Relaxed structures: YNbO4

One point defect at a time was put into YNbO4: O vacancy (next to 2 Nb, 3 O and 2 Y); O vacancy (next to 2 Nb, 4 O and 2 Y). The perfect cell has 24 atoms. Its lattice was held, and the atoms relaxed.

YNbO4 (P21), relaxed in LDA (VASP):
{"group": "P2_1", "cell": {"a": 5.11, "b": 5.146, "c": 5.272, "beta": 97.87}, "sites": [["Nb", "2a", 0.2816, 0.9452, 0.4592], ["O", "2a", 0.0442, 0.6813, 0.559], ["O", "2a", 0.1323, 0.8908, 0.0995], ["O", "2a", 0.4396, 0.2205, 0.7092], ["O", "2a", 0.4694, 0.2449, 0.267], ["Y", "2a", 0.2724, 0.5173, 0.9631]]}

A neutral O vacancy (next to 2 Nb, 3 O and 2 Y) in YNbO4 (P21), 24-atom cell, relaxed in LDA (VASP):
23
Lattice="4.3095 0 5.2872 -5.1098 5.1461 -0.0766 -5.1098 -5.1461 -0.0766" pbc="T T T"
Y -6.467 -2.515 0.096
Y -6.566 2.671 0.094
O -4.462 -3.141 0.407
O -4.549 2.021 0.433
O -2.886 3.81 1.323
O -2.968 -1.322 1.431
O -7.572 1.116 1.407
O -2.508 1.141 1.45
Nb -4.026 -2.874 2.344
O -0.576 -1.652 2.277
O -5.637 -1.64 2.294
Nb -4.041 2.299 2.318
Nb -6.96 -0.277 2.722
Nb -1.857 -0.268 2.75
O -5.329 0.917 2.834
O -0.226 0.929 2.965
O -3.433 3.722 3.64
O -2.988 -3.805 3.796
O -3.003 1.244 3.767
O -1.452 -0.592 4.689
O -1.416 4.616 4.707
Y -4.476 0.085 4.956
Y 0.579 0.1 5.025

A neutral O vacancy (next to 2 Nb, 4 O and 2 Y) in YNbO4 (P21), 24-atom cell, relaxed in LDA (VASP):
23
Lattice="4.3095 0 5.2872 -5.1098 5.1461 -0.0766 -5.1098 -5.1461 -0.0766" pbc="T T T"
Y -6.488 -2.503 0.12
Y -6.563 2.699 0.093
O -4.458 -3.12 0.398
O -4.52 2.043 0.398
O -2.915 3.855 1.319
O -2.922 -1.254 1.373
O -7.588 1.198 1.526
O -2.489 1.165 1.46
Nb -4.049 -2.808 2.33
O -5.758 -1.752 2.288
O -0.588 -1.718 2.288
Nb -4.037 2.297 2.306
Nb -6.976 -0.26 2.679
Nb -1.805 -0.256 2.819
O -5.309 0.852 2.796
O -0.198 0.863 2.897
O -3.444 3.707 3.629
O -3.376 -1.575 3.705
O -3.004 1.237 3.785
O -1.387 -0.553 4.721
O -1.513 4.745 4.716
Y -4.519 0.069 4.94
Y 0.638 0.101 5.008
